Relaxed structures: LaTiP2O8

In LaTiP2O8, one O atom in 32 (site 4 of 4) was replaced by N or Cl. All runs used one cell of 48 atoms, in which the atoms and the lattice relaxed.

LaTiP2O8 (C2), spin-polarized, relaxed in r2SCAN:
{"group": "C2", "cell": {"a": 8.014, "b": 5.269, "c": 7.332, "beta": 93.79}, "sites": [["La", "2a", 0, 0.9987, 0], ["O", "4c", 0.0086, 0.2301, 0.2946], ["O", "4c", 0.0427, 0.7113, 0.2748], ["O", "4c", 0.2026, 0.41, 0.0855], ["O", "4c", 0.2361, 0.9417, 0.567], ["P", "4c", 0.1329, 0.4521, 0.274], ["Ti", "2b", 0, 0.9558, 0.5]]}

LaTiP2O8 (C2), spin-polarized, relaxed in PBEsol:
{"group": "C2", "cell": {"a": 8.021, "b": 5.272, "c": 7.237, "beta": 93.38}, "sites": [["La", "2a", 0, 0.0026, 0], ["O", "4c", 0.0083, 0.2301, 0.2964], ["O", "4c", 0.0439, 0.7131, 0.2738], ["O", "4c", 0.2046, 0.406, 0.0827], ["O", "4c", 0.2354, 0.9423, 0.564], ["P", "4c", 0.1341, 0.4521, 0.2742], ["Ti", "2b", 0, 0.9552, 0.5]]}

N substituting for O (site 4 of 4) in LaTiP2O8 (C2), 1 in 32, spin-polarized, relaxed in r2SCAN:
48
Lattice="0.4305 5.2562 -7.2934 0.4301 -5.258 -7.2947 -8.0554 -5.2575 0.0055" pbc="T T T"
O -7.223 -4.08 -12.378
O -3.188 -1.413 -12.432
O -5.229 -2.91 -11.445
O -1.21 -0.286 -11.41
Ti -7.286 -5.495 -10.931
Ti -3.37 -2.855 -10.938
O -1.511 -2.94 -10.457
N -5.622 -5.554 -10.422
O 0.437 1.188 -9.494
O 0.224 -1.525 -9.359
O -3.555 -1.411 -9.443
P -4.548 -5.502 -9.266
O -3.806 -4.137 -9.278
P -0.527 -2.878 -9.308
P -4.569 -0.249 -9.289
P -0.56 2.364 -9.311
O -1.148 -3.056 -7.913
O -5.214 -0.476 -7.909
O -1.179 2.133 -7.923
O -5.148 -5.716 -7.849
La -3.593 -7.87 -7.279
La -7.62 -5.291 -7.309
La -3.597 -2.641 -7.286
La 0.425 5.227 -7.306
O -6.052 -8.392 -6.68
O -1.964 -5.712 -6.663
O -6.079 -3.034 -6.699
O -1.979 -0.478 -6.671
P -6.656 -8.152 -5.287
O -7.414 -6.807 -5.286
P -2.603 -5.495 -5.268
O -3.359 -4.138 -5.289
P -6.689 -2.886 -5.296
P -2.629 -0.249 -5.294
O -3.349 1.116 -5.289
O -7.665 -4.081 -5.159
O -7.474 -1.546 -5.22
O -3.644 -1.41 -5.139
O -5.687 -2.948 -4.165
O -1.649 -0.304 -4.136
Ti 0.212 -0.25 -3.652
Ti -3.832 -2.855 -3.646
O -1.971 -2.915 -3.169
O -5.985 -5.567 -3.15
O 0.035 1.196 -2.154
O -3.964 -1.416 -2.128
O -4.285 -4.136 -2.004
O -0.238 -1.541 -2.016

N substituting for O (site 4 of 4) in LaTiP2O8 (C2), 1 in 32, spin-polarized, relaxed in PBEsol:
48
Lattice="0.3997 5.2568 -7.2114 0.4024 -5.2584 -7.2124 -8.0571 -5.2556 -0.0268" pbc="T T T"
O -7.286 -4.07 -12.289
O -3.252 -1.419 -12.286
O -5.274 -2.918 -11.324
O -1.258 -0.285 -11.27
Ti -7.348 -5.491 -10.838
Ti -3.421 -2.864 -10.83
O -1.562 -2.931 -10.366
N -5.665 -5.556 -10.337
O -3.603 -1.421 -9.364
O 0.395 1.195 -9.371
P -4.586 -5.505 -9.192
O -3.835 -4.129 -9.195
P -0.58 -2.881 -9.203
O 0.164 -1.518 -9.218
P -4.621 -0.25 -9.205
P -0.611 2.373 -9.204
O -5.16 -5.731 -7.754
O -1.21 -3.112 -7.811
O -5.272 -0.489 -7.824
O -1.236 2.155 -7.811
La -7.612 -5.267 -7.258
La -3.624 -7.843 -7.214
La -3.628 -2.639 -7.221
O -6.061 -8.38 -6.659
O -6.079 -3.087 -6.671
O -1.995 -5.728 -6.614
O -1.973 -0.49 -6.626
P -6.672 -8.148 -5.261
P -6.699 -2.883 -5.271
P -2.632 -0.249 -5.25
O -7.426 -6.787 -5.246
P -2.627 -5.498 -5.213
O -3.387 -4.132 -5.236
O -7.48 -1.536 -5.231
O -3.364 1.123 -5.245
O -7.689 -4.08 -5.116
O -3.653 -1.417 -5.091
O -5.697 -2.937 -4.127
O -1.657 -0.299 -4.075
Ti -3.845 -2.853 -3.62
Ti 0.198 -0.244 -3.612
O -6.006 -5.561 -3.16
O -1.988 -2.918 -3.159
O 0.027 1.196 -2.151
O -3.956 -1.421 -2.135
O -4.299 -4.13 -2
O -0.251 -1.523 -2.006
La -0.024 -0.005 -0.016

Cl substituting for O (site 4 of 4) in LaTiP2O8 (C2), 1 in 32, spin-polarized, relaxed in r2SCAN:
48
Lattice="0.4 5.3167 -7.3245 0.385 -5.3207 -7.3282 -8.1312 -5.3301 -0.0419" pbc="T T T"
O -3.401 -1.478 -12.595
O -7.396 -4.042 -12.55
O -5.392 -2.906 -11.509
O -1.52 -0.342 -11.491
Ti -3.503 -2.849 -11.001
Ti 0.351 -0.234 -11.038
Cl -5.384 -5.633 -10.919
O -1.637 -2.939 -10.467
O -3.717 -1.44 -9.486
O 0.458 1.244 -9.522
P -0.571 2.399 -9.36
P -0.647 -2.906 -9.313
O 0.09 -1.547 -9.307
P -4.691 -0.246 -9.331
P -4.381 -5.602 -9.166
O -3.764 -4.214 -9.217
O -5.286 -5.838 -7.984
O -1.214 2.129 -7.981
O -1.288 -3.132 -7.925
O -5.301 -0.416 -7.927
La 0.393 0.026 -7.359
La 0.32 -5.292 -7.306
La -3.681 -2.594 -7.304
La -3.611 2.444 -7.283
O -6.122 -3.173 -6.798
O -6.083 -8.45 -6.72
O -2.073 -5.855 -6.733
O -2.044 -0.371 -6.703
P -6.765 -8.203 -5.359
O -7.482 -6.828 -5.373
P -2.797 -5.614 -5.397
O -3.501 -4.235 -5.421
P -6.748 -2.944 -5.403
O -7.502 -1.59 -5.406
P -2.645 -0.25 -5.29
O -7.745 -4.119 -5.217
O -3.579 -1.479 -5.157
O -3.444 1.074 -5.234
O -5.717 -3.003 -4.285
O -1.657 -0.283 -4.148
Ti -7.929 -5.552 -3.7
Ti -3.832 -2.975 -3.7
O -1.955 -2.999 -3.195
O -6.088 -5.601 -3.145
O -4.326 -4.217 -2.053
O -0.039 1.231 -2.15
O -3.838 -1.474 -2.035
O -0.279 -1.535 -2.016

Cl substituting for O (site 4 of 4) in LaTiP2O8 (C2), 1 in 32, spin-polarized, relaxed in PBEsol:
48
Lattice="0.3597 5.3369 -7.1969 0.3523 -5.3343 -7.1954 -8.1465 -5.3412 -0.0801" pbc="T T T"
O -7.462 -4.058 -12.351
O -3.435 -1.469 -12.359
O -5.455 -2.893 -11.314
O -1.547 -0.304 -11.251
Ti 0.323 -0.233 -10.866
Cl -5.453 -5.615 -10.795
Ti -3.563 -2.866 -10.819
O -1.687 -2.94 -10.337
O 0.379 1.232 -9.398
O -3.769 -1.439 -9.348
P -0.697 -2.907 -9.175
O 0.065 -1.547 -9.198
P -4.759 -0.246 -9.191
P -0.64 2.408 -9.211
O -3.819 -4.22 -9.066
P -4.467 -5.606 -9.023
O -5.39 -5.833 -7.846
O -1.333 -3.111 -7.779
O -5.377 -0.442 -7.787
O -1.266 2.119 -7.821
La 0.301 -5.302 -7.189
La -3.722 -2.585 -7.19
La 0.334 0.033 -7.238
La -3.651 2.471 -7.161
O -6.105 -8.489 -6.661
O -6.151 -3.161 -6.726
O -2.067 -5.858 -6.633
O -2.07 -0.4 -6.621
P -6.788 -8.224 -5.299
O -7.526 -6.852 -5.326
P -2.795 -5.613 -5.294
O -3.523 -4.237 -5.323
P -6.786 -2.946 -5.33
O -7.567 -1.59 -5.324
O -7.782 -4.135 -5.161
P -2.672 -0.255 -5.203
O -3.477 1.077 -5.164
O -3.624 -1.481 -5.062
O -5.766 -2.994 -4.193
O -1.683 -0.28 -4.054
Ti -7.959 -5.573 -3.676
Ti -3.879 -2.976 -3.64
O -1.998 -2.979 -3.168
O -6.109 -5.61 -3.147
O -0.056 1.229 -2.13
O -4.35 -4.227 -2.018
O -0.281 -1.551 -1.981
O -3.895 -1.483 -2.018
